Relaxed structures: WTe3Se8

In WTe3Se8, every Te atom was replaced by Sn, Ta or Po. Each began in the structure of WTe3Se8, and the atoms and the lattice relaxed within its symmetry.

WTe3Se8 (R-3m), relaxed in r2SCAN+rVV10 (VASP):
{"group": "R-3m", "cell": {"a": 7.897, "c": 18.167}, "sites": [["Se", "6c", 0, 0, 0.243], ["Se", "18h", 0.0325, 0.5163, 0.7479], ["Te", "9e", 0, 0.5, 0], ["W", "3a", 0, 0, 0]]}

WTe3Se8 (R-3m), relaxed in rev-vdW-DF2 (VASP):
{"group": "R-3m", "cell": {"a": 7.939, "c": 17.949}, "sites": [["Se", "6c", 0, 0, 0.2405], ["Se", "18h", 0.0339, 0.517, 0.7498], ["Te", "9e", 0, 0.5, 0], ["W", "3a", 0, 0, 0]]}

Sn3WSe8 (R-3m), relaxed in rev-vdW-DF2 (VASP):
{"group": "R-3m", "cell": {"a": 7.717, "c": 18.041}, "sites": [["Se", "6c", 0, 0, 0.2426], ["Se", "18h", 0.0269, 0.5135, 0.7511], ["Sn", "9e", 0, 0.5, 0], ["W", "3a", 0, 0, 0]]}

Ta3WSe8 (R-3m), relaxed in rev-vdW-DF2 (VASP):
{"group": "R-3m", "cell": {"a": 6.824, "c": 19.417}, "sites": [["Se", "6c", 0, 0, 0.2457], ["Se", "18h", 0.0034, 0.5017, 0.7533], ["Ta", "9e", 0, 0.5, 0], ["W", "3a", 0, 0, 0]]}

WPo3Se8 (R-3m), relaxed in rev-vdW-DF2 (VASP):
{"group": "R-3m", "cell": {"a": 8.102, "c": 18.127}, "sites": [["Po", "9e", 0, 0.5, 0], ["Se", "6c", 0, 0, 0.2397], ["Se", "18h", 0.0393, 0.5196, 0.75], ["W", "3a", 0, 0, 0]]}
